Relaxed structures: TiO2

In TiO2, a fraction x of the Ti atoms was replaced by Hf. Every composition used one cell of 12 atoms with 4 of these sites, and the atoms and the lattice relaxed.

TiO2 (P42/mnm), relaxed in r2SCAN+D3(BJ) (our DFT code):
{"group": "P4_2/mnm", "cell": {"a": 4.582, "c": 2.949}, "sites": [["O", "4f", 0.1956, 0.8044, 0.5], ["Ti", "2a", 0, 0, 0]]}

TiO2 (P42/mnm), relaxed in TM (VASP):
{"group": "P4_2/mnm", "cell": {"a": 4.618, "c": 2.969}, "sites": [["O", "4f", 0.1959, 0.8041, 0.5], ["Ti", "2a", 0, 0, 0]]}

TiO2 (P42/mnm), relaxed in PBE0 (our DFT code):
{"group": "P4_2/mnm", "cell": {"a": 4.58, "c": 2.944}, "sites": [["O", "4f", 0.1947, 0.8053, 0.5], ["Ti", "2a", 0, 0, 0]]}

TiO2 (P42/mnm), relaxed in vdW-DF-cx (SIESTA):
{"group": "P4_2/mnm", "cell": {"a": 4.601, "c": 2.959}, "sites": [["O", "4f", 0.1956, 0.8044, 0.5], ["Ti", "2a", 0, 0, 0]]}

HfTi3O8 (Immm), relaxed in HSE06 (our DFT code):
{"group": "Immm", "cell": {"a": 6.038, "b": 6.54, "c": 6.6}, "sites": [["Hf", "2a", 0, 0, 0], ["O", "4i", 0, 0, 0.3125], ["O", "4j", 0, 0.5, 0.1914], ["O", "8n", 0.2352, 0.3006, 0.5], ["Ti", "2b", 0, 0.5, 0.5], ["Ti", "4f", 0.2492, 0, 0.5]]}

HfTi3O8 (Immm), relaxed in r2SCAN+D3(BJ) (our DFT code):
{"group": "Immm", "cell": {"a": 6.041, "b": 6.542, "c": 6.593}, "sites": [["Hf", "2a", 0, 0, 0], ["O", "4i", 0, 0, 0.3114], ["O", "4j", 0, 0.5, 0.1927], ["O", "8n", 0.2361, 0.3, 0.5], ["Ti", "2b", 0, 0.5, 0.5], ["Ti", "4f", 0.2495, 0, 0.5]]}

HfTi3O8 (Immm), relaxed in PBE0 (our DFT code):
{"group": "Immm", "cell": {"a": 6.039, "b": 6.538, "c": 6.598}, "sites": [["Hf", "2a", 0, 0, 0], ["O", "4i", 0, 0, 0.3125], ["O", "4j", 0, 0.5, 0.1914], ["O", "8n", 0.2352, 0.3005, 0.5], ["Ti", "2b", 0, 0.5, 0.5], ["Ti", "4f", 0.2492, 0, 0.5]]}

HfTiO4 (I41md), relaxed in HSE06 (our DFT code):
{"group": "I4_1md", "cell": {"a": 6.667, "c": 6.172}, "sites": [["Hf", "4a", 0, 0, 0.0006], ["O", "8b", 0, 0.304, 0.5137], ["O", "8b", 0, 0.3085, 0.9852], ["Ti", "4a", 0, 0, 0.5015]]}

HfTiO4 (I41md), relaxed in LDA (VASP):
{"group": "I4_1md", "cell": {"a": 6.604, "c": 6.106}, "sites": [["Hf", "4a", 0, 0, 0.0007], ["O", "8b", 0, 0.3028, 0.5126], ["O", "8b", 0, 0.3074, 0.9868], ["Ti", "4a", 0, 0, 0.5004]]}

HfTiO4 (I41md), relaxed in r2SCAN+D3(BJ) (our DFT code):
{"group": "I4_1md", "cell": {"a": 6.66, "c": 6.168}, "sites": [["Hf", "4a", 0, 0, 0.0007], ["O", "8b", 0, 0.3031, 0.5129], ["O", "8b", 0, 0.3077, 0.9862], ["Ti", "4a", 0, 0, 0.5012]]}

HfTiO4 (I41md), relaxed in TM (VASP):
{"group": "I4_1md", "cell": {"a": 6.683, "c": 6.183}, "sites": [["Hf", "4a", 0, 0, 0.0001], ["O", "8b", 0, 0.3032, 0.512], ["O", "8b", 0, 0.307, 0.9878], ["Ti", "4a", 0, 0, 0.5003]]}

HfTiO4 (I41md), relaxed in PBE0 (our DFT code):
{"group": "I4_1md", "cell": {"a": 6.666, "c": 6.172}, "sites": [["Hf", "4a", 0, 0, 0.0008], ["O", "8b", 0, 0.3039, 0.5137], ["O", "8b", 0, 0.3085, 0.9851], ["Ti", "4a", 0, 0, 0.5016]]}

HfTiO4 (I41md), relaxed in vdW-DF-cx (SIESTA):
{"group": "I4_1md", "cell": {"a": 6.676, "c": 6.184}, "sites": [["Hf", "4a", 0, 0, 0.0005], ["O", "8b", 0, 0.3035, 0.5131], ["O", "8b", 0, 0.3076, 0.9865], ["Ti", "4a", 0, 0, 0.5003]]}

Hf3TiO8 (Immm), relaxed in HSE06 (our DFT code):
{"group": "Immm", "cell": {"a": 6.314, "b": 6.75, "c": 6.757}, "sites": [["Hf", "2d", 0, 0.5, 0], ["Hf", "4e", 0.2498, 0, 0], ["O", "4g", 0, 0.1964, 0], ["O", "4h", 0, 0.2982, 0.5], ["O", "8m", 0.2363, 0, 0.3103], ["Ti", "2c", 0, 0, 0.5]]}

Hf3TiO8 (Immm), relaxed in r2SCAN+D3(BJ) (our DFT code):
{"group": "Immm", "cell": {"a": 6.304, "b": 6.74, "c": 6.744}, "sites": [["Hf", "2d", 0, 0.5, 0], ["Hf", "4e", 0.2499, 0, 0], ["O", "4g", 0, 0.1968, 0], ["O", "4h", 0, 0.2978, 0.5], ["O", "8m", 0.2372, 0, 0.3093], ["Ti", "2c", 0, 0, 0.5]]}

Hf3TiO8 (Immm), relaxed in PBE0 (our DFT code):
{"group": "Immm", "cell": {"a": 6.316, "b": 6.749, "c": 6.756}, "sites": [["Hf", "2d", 0, 0.5, 0], ["Hf", "4e", 0.2498, 0, 0], ["O", "4g", 0, 0.1964, 0], ["O", "4h", 0, 0.2981, 0.5], ["O", "8m", 0.2362, 0, 0.3103], ["Ti", "2c", 0, 0, 0.5]]}

HfO2 (P42/mnm), relaxed in HSE06 (our DFT code):
{"group": "P4_2/mnm", "cell": {"a": 4.839, "c": 3.224}, "sites": [["Hf", "2a", 0, 0, 0], ["O", "4f", 0.1945, 0.8055, 0.5]]}

HfO2 (P42/mnm), relaxed in r2SCAN+D3(BJ) (our DFT code):
{"group": "P4_2/mnm", "cell": {"a": 4.827, "c": 3.216}, "sites": [["Hf", "2a", 0, 0, 0], ["O", "4f", 0.195, 0.805, 0.5]]}

HfO2 (P42/mnm), relaxed in TM (VASP):
{"group": "P4_2/mnm", "cell": {"a": 4.826, "c": 3.212}, "sites": [["Hf", "2a", 0, 0, 0], ["O", "4f", 0.1951, 0.8049, 0.5]]}

HfO2 (P42/mnm), relaxed in PBE0 (our DFT code):
{"group": "P4_2/mnm", "cell": {"a": 4.839, "c": 3.225}, "sites": [["Hf", "2a", 0, 0, 0], ["O", "4f", 0.1945, 0.8055, 0.5]]}
